Relaxed structures: CsCl

The outermost plane of Cs on both faces of a (001) film of CsCl was replaced by Rb, Ag or Tl. The film has 6 atoms in its cell. They relaxed, at the in-plane lattice that an earlier step gave it.

A (001) film of CsCl, about 11 Å thick, relaxed in PBE (VASP):
6
Lattice="4.9928 0 0 0 4.9928 0 0 0 20.0757" pbc="T T F"
Cl 0 0 6.532
Cs 2.496 2.496 6.528
Cs 0 0 10.038
Cl 2.496 2.496 10.038
Cl 0 0 13.544
Cs 2.496 2.496 13.548

A (001) film of CsCl, about 11 Å thick, relaxed in rSCAN (VASP):
6
Lattice="4.9928 0 0 0 4.9928 0 0 0 20.0757" pbc="T T F"
Cl 0 0 6.579
Cs 2.496 2.496 6.571
Cs 0 0 10.038
Cl 2.496 2.496 10.038
Cl 0 0 13.497
Cs 2.496 2.496 13.505

A (001) film of CsCl, about 11 Å thick, with Rb for the outermost Cs, relaxed in PBE (VASP):
6
Lattice="4.9928 0 0 0 4.9928 0 0 0 20.0191" pbc="T T F"
Cl 0 0 6.568
Rb 2.496 2.496 6.661
Cs 0 0 10.01
Cl 2.496 2.496 10.01
Rb 2.496 2.496 13.358
Cl 0 0 13.451

A (001) film of CsCl, about 11 Å thick, with Ag for the outermost Cs, relaxed in PBE (VASP):
6
Lattice="4.9928 0 0 0 4.9928 0 0 0 20.0191" pbc="T T F"
Cl 0 0 6.823
Ag 2.496 2.496 7.37
Cs 0 0 10.01
Cl 2.496 2.496 10.01
Ag 2.496 2.496 12.649
Cl 0 0 13.196

A (001) film of CsCl, about 11 Å thick, with Tl for the outermost Cs, relaxed in PBE (VASP):
6
Lattice="4.9928 0 0 0 4.9928 0 0 0 20.0191" pbc="T T F"
Cl 0 0 6.68
Tl 2.496 2.496 6.802
Cs 0 0 10.01
Cl 2.496 2.496 10.01
Tl 2.496 2.496 13.217
Cl 0 0 13.339

A (001) film of CsCl, about 11 Å thick, with Tl for the outermost Cs, relaxed in rSCAN (VASP):
6
Lattice="4.9928 0 0 0 4.9928 0 0 0 20.0191" pbc="T T F"
Cl 0 0 6.719
Tl 2.496 2.496 6.854
Cs 0 0 10.01
Cl 2.496 2.496 10.01
Tl 2.496 2.496 13.165
Cl 0 0 13.3
